Computed properties of ScTaAg2Ga2 (Pmc21)

This crystal was modelled from ScTaPt2Ga2 (Pmc21; itself made from ZrPtSi by substitution) by replacing Pt by Ag.

We optimised the atoms and lattice with plane-wave r2SCAN in VASP, keeping the symmetry. We then ran LDA (GPAW) on the result. For comparison we relaxed it with PBEsol (VASP) and the machine-learned potential MACE-MPA-0.

Computing times, on virtual CPUs of a shared Intel Xeon server
Method | k-points | One run
r2SCAN (VASP) | 9×5×6 | not given
r2SCAN (GPAW) | 9×5×6 | 5.2 min on 8 CPUs
PBEsol (VASP) | 9×5×6 | not given
LDA (GPAW) | 9×5×6 | 4.2 min on 4 CPUs
r2SCAN+rVV10 (VASP) | 9×5×6 | not given
MACE-MPA-0 | n/a | under 1 s on 1 CPU
One run is the wall time to compute the 12-atom cell from scratch, at fixed geometry with those k-points, plus any analysis of its bands, orbitals and charges, which differs between methods.

The density of states is a broadened average over interpolated bands, and can be 20% or more from the value at the Fermi level itself.

data_ScTaAg2Ga2
_symmetry_space_group_name_H-M 'Pmc21'
_symmetry_Int_Tables_number 26
_cell_length_a 4.024
_cell_length_b 7.919
_cell_length_c 6.522
_cell_angle_alpha 90
_cell_angle_beta 90
_cell_angle_gamma 90
loop_
_atom_site_label
_atom_site_fract_x
_atom_site_fract_y
_atom_site_fract_z
Sc1 0 0.5798 0.0415
Ga1 0 0.1048 0.7442
Ga2 0.5 0.3657 0.2631
Ta1 0.5 0.063 0.4631
Ag1 0 0.2001 0.1376
Ag2 0.5 0.6897 0.3506

At 0 K, MACE-MPA-0 finds no imaginary vibration in a supercell of 48 atoms.

Method | Formation energy (eV/atom) | Volume per atom (Å³) | Bulk modulus (GPa) | Density of states within 0.4 eV of E_F (states/eV per atom)
r2SCAN | −0.203 | 17.32 | n/a | 0.37
PBEsol | −0.229 | 16.90 | n/a | 0.40
MACE-MPA-0 | −0.169 | 17.77 | 118 | n/a
LDA | n/a | n/a | n/a | 0.42

It has no band gap in r2SCAN, and the states at the Fermi level are mainly Ta d and Sc d.